Tetragonal Li3BiSe4 from first principles

This crystal was derived from In3BiTe4 (I4/mmm) by replacing In by Li, then replacing Te by Se.

We optimised the atoms and lattice with plane-wave r2SCAN in VASP, keeping the symmetry. We then ran the hybrid HSE06 (VASP) on the result. For comparison we relaxed it with PBEsol (GPAW) and the machine-learned potential PET-MAD-S 1.6.

Computing times, on virtual CPUs of a shared AMD EPYC server
Method | k-points | One run
r2SCAN (VASP) | 8×8×8 | not given
r2SCAN (GPAW) | 8×8×8 | 4.1 min on 8 CPUs
PBEsol (GPAW) | 8×8×8 | 2.6 min on 4 CPUs
MS2 (VASP) | 8×8×8 | not given
HSE06 (VASP) | 6×6×6 | not given
HSEsol (VASP) | 6×6×6 | not given
PET-MAD-S 1.6 | n/a | under 1 s on 1 CPU
One run is the wall time to compute the 8-atom cell from scratch, at fixed geometry with those k-points, plus any analysis of its bands, orbitals and charges, which differs between methods. HSE06 (VASP) takes its exact exchange from every second k-point along each axis. HSEsol (VASP) takes its exact exchange from every second k-point along each axis.

A machine-learned potential finds that this structure, once disturbed, distorts and gains at least 89 meV per atom. HSE06 tends to make a metal's bands too wide and its moments too large, so a GGA is often nearer to measurement. The density of states is a broadened average over interpolated bands, and can be 20% or more from the value at the Fermi level itself.

The crystal is tetragonal (I4/mmm). Its primitive cell in extended XYZ format, in Å:
8
Lattice="-2.8022 2.8022 5.5006 2.8022 -2.8022 5.5006 2.8022 2.8022 -5.5006" pbc="T T T"
Li 0 0 5.501
Li 0 2.802 2.75
Li 2.802 0 2.75
Se 0 2.802 0
Se 2.802 0 0
Se 0 0 2.795
Se 0 0 8.206
Bi 0 0 0

Property | Method and value
Formation energy (eV/atom) | r2SCAN gives −0.740, PBEsol gives −0.635, PET-MAD-S 1.6 gives −0.734
Volume per atom (Å³) | r2SCAN gives 21.60, PBEsol gives 21.08, PET-MAD-S 1.6 gives 21.93
Density of states at E_F (states/eV per atom) | r2SCAN gives 0.84, HSE06 gives 0.53, PBEsol gives 0.83

It has no band gap in r2SCAN, and the states at the Fermi level are mainly Se p. It has none in HSE06 or HSEsol either.

At 0 K, PET-MAD-S 1.6 finds almost no stiffness against one strain.